Relaxed structures: HfNbCSn

Films of HfNbCSn with (11-20) faces were cut to different thicknesses. Each has the bulk's composition, and bare surfaces. The in-plane lattice was held at the bulk's, and all atoms relaxed.

The (11-20) surface of HfNbCSn (P-3m1), 4.9 Å film, relaxed in r2SCAN:
24
Lattice="14.0529 0 0 0 5.7212 0 0 0 16.2724" pbc="T T F"
Sn 3.606 0.652 6.536
Hf 12.971 1.03 6.477
Hf 1.082 4.691 6.477
Sn 10.447 5.07 6.536
C 0 2.861 6.613
C 7.026 2.861 6.569
Nb 8.045 1.064 6.663
Nb 6.008 4.658 6.663
C 0 0 8.136
C 7.026 0 8.136
Hf 1.278 1.93 8.136
Nb 5.778 1.95 8.136
Sn 10.515 1.923 8.136
Sn 3.538 3.798 8.136
Nb 8.275 3.771 8.136
Hf 12.775 3.792 8.136
Nb 8.045 1.064 9.609
Nb 6.008 4.658 9.609
Sn 3.606 0.652 9.736
C 0 2.861 9.66
C 7.026 2.861 9.703
Sn 10.447 5.07 9.736
Hf 12.971 1.03 9.795
Hf 1.082 4.691 9.795

The (11-20) surface of HfNbCSn (P-3m1), 4.9 Å film, relaxed in PBEsol:
24
Lattice="14.0043 0 0 0 5.6678 0 0 0 16.2724" pbc="T T F"
Hf 12.901 1.021 6.522
Hf 1.103 4.646 6.522
Sn 3.595 0.69 6.556
C 0 2.834 6.604
C 7.002 2.834 6.578
Sn 10.41 4.978 6.556
Nb 8.047 1.055 6.683
Nb 5.957 4.613 6.683
C 0 0 8.136
C 7.002 0 8.136
Hf 1.268 1.901 8.136
Nb 5.782 1.912 8.136
Sn 10.465 1.92 8.136
Sn 3.54 3.748 8.136
Nb 8.223 3.756 8.136
Hf 12.736 3.766 8.136
Nb 8.047 1.055 9.59
Nb 5.957 4.613 9.59
Sn 3.595 0.69 9.716
C 0 2.834 9.668
C 7.002 2.834 9.694
Sn 10.41 4.978 9.716
Hf 12.901 1.021 9.75
Hf 1.103 4.646 9.75

The (11-20) surface of HfNbCSn (P-3m1), 6.5 Å film, relaxed in r2SCAN:
32
Lattice="14.0529 0 0 0 5.7212 0 0 0 17.9085" pbc="T T F"
Sn 3.651 0.695 6.376
Sn 10.402 5.027 6.376
Hf 12.937 1.038 6.464
Hf 1.116 4.683 6.464
Nb 8.053 1.033 6.64
C 0 2.861 6.619
C 7.026 2.861 6.627
Nb 6 4.688 6.64
Sn 10.478 1.961 7.881
Sn 3.575 3.761 7.881
C 0 0 8.093
Hf 1.262 1.901 8.113
Hf 12.791 3.82 8.113
C 7.026 0 8.195
Nb 5.831 1.906 8.167
Nb 8.222 3.815 8.167
Nb 8.222 0.954 9.742
C 7.026 2.861 9.714
Nb 5.831 4.767 9.742
Hf 12.791 0.96 9.796
C 0 2.861 9.815
Hf 1.262 4.761 9.796
Sn 3.575 0.9 10.027
Sn 10.478 4.821 10.027
C 0 0 11.29
C 7.026 0 11.281
Nb 6 1.828 11.269
Nb 8.053 3.894 11.269
Hf 1.116 1.823 11.444
Hf 12.937 3.898 11.444
Sn 10.402 2.166 11.533
Sn 3.651 3.555 11.533

The (11-20) surface of HfNbCSn (P-3m1), 6.5 Å film, relaxed in PBEsol:
32
Lattice="14.0043 0 0 0 5.6678 0 0 0 17.9085" pbc="T T F"
Sn 3.637 0.728 6.443
Sn 10.368 4.94 6.443
Hf 12.878 1.028 6.503
Hf 1.126 4.64 6.503
C 0 2.834 6.611
C 7.002 2.834 6.642
Nb 8.044 1.024 6.666
Nb 5.96 4.644 6.666
Sn 10.437 1.954 7.913
Sn 3.567 3.714 7.913
C 0 0 8.101
Hf 1.247 1.884 8.129
Hf 12.757 3.784 8.129
C 7.002 0 8.192
Nb 5.82 1.887 8.178
Nb 8.185 3.781 8.178
Nb 8.185 0.947 9.73
C 7.002 2.834 9.716
Nb 5.82 4.721 9.73
Hf 12.757 0.95 9.779
C 0 2.834 9.807
Hf 1.247 4.718 9.779
Sn 3.567 0.88 9.996
Sn 10.437 4.788 9.996
Nb 5.96 1.81 11.243
Nb 8.044 3.858 11.243
C 0 0 11.298
C 7.002 0 11.266
Hf 1.126 1.806 11.405
Hf 12.878 3.862 11.405
Sn 10.368 2.106 11.466
Sn 3.637 3.562 11.466

The (11-20) surface of HfNbCSn (P-3m1), 8.2 Å film, relaxed in r2SCAN:
40
Lattice="14.0529 0 0 0 5.7212 0 0 0 19.5447" pbc="T T F"
Sn 3.657 0.717 6.393
Sn 10.396 5.004 6.393
Hf 12.931 1.034 6.479
Hf 1.122 4.687 6.479
Nb 8.039 1.05 6.645
C 0 2.861 6.577
C 7.026 2.861 6.604
Nb 6.014 4.671 6.645
Sn 10.471 1.928 7.943
Sn 3.582 3.793 7.943
C 0 0 8.087
Hf 1.263 1.908 8.082
Hf 12.79 3.813 8.082
C 7.026 0 8.202
Nb 5.826 1.916 8.171
Nb 8.227 3.805 8.171
Sn 3.581 0.843 9.772
Nb 8.153 0.958 9.772
Hf 12.856 0.979 9.772
C 0 2.861 9.772
C 7.026 2.861 9.772
Hf 1.197 4.742 9.772
Nb 5.9 4.763 9.772
Sn 10.472 4.879 9.772
C 7.026 0 11.342
Nb 5.826 1.916 11.374
Nb 8.227 3.805 11.374
C 0 0 11.458
Hf 1.263 1.908 11.463
Hf 12.79 3.813 11.463
Sn 10.471 1.928 11.602
Sn 3.582 3.793 11.602
Nb 8.039 1.05 12.9
C 7.026 2.861 12.941
Nb 6.014 4.671 12.9
C 0 2.861 12.967
Hf 12.931 1.034 13.066
Hf 1.122 4.687 13.066
Sn 3.657 0.717 13.152
Sn 10.396 5.004 13.152

The (11-20) surface of HfNbCSn (P-3m1), 8.2 Å film, relaxed in PBEsol:
40
Lattice="14.0043 0 0 0 5.6678 0 0 0 19.5447" pbc="T T F"
Sn 3.645 0.74 6.436
Sn 10.359 4.928 6.436
Hf 12.872 1.019 6.515
Hf 1.132 4.649 6.515
C 0 2.834 6.587
C 7.002 2.834 6.637
Nb 8.03 1.038 6.68
Nb 5.975 4.63 6.68
Sn 10.435 1.916 7.974
Sn 3.57 3.752 7.974
C 0 0 8.101
Hf 1.253 1.889 8.097
Hf 12.751 3.779 8.097
C 7.002 0 8.211
Nb 5.808 1.896 8.194
Nb 8.196 3.772 8.194
Sn 3.564 0.844 9.772
Nb 8.131 0.951 9.772
Hf 12.809 0.966 9.772
C 0 2.834 9.772
C 7.002 2.834 9.772
Hf 1.195 4.702 9.772
Nb 5.873 4.717 9.772
Sn 10.441 4.824 9.772
C 7.002 0 11.333
C 0 0 11.444
Hf 1.253 1.889 11.448
Nb 5.808 1.896 11.35
Nb 8.196 3.772 11.35
Hf 12.751 3.779 11.448
Sn 10.435 1.916 11.571
Sn 3.57 3.752 11.571
Nb 8.03 1.038 12.865
C 7.002 2.834 12.908
Nb 5.975 4.63 12.865
Hf 12.872 1.019 13.03
C 0 2.834 12.958
Hf 1.132 4.649 13.03
Sn 3.645 0.74 13.108
Sn 10.359 4.928 13.108
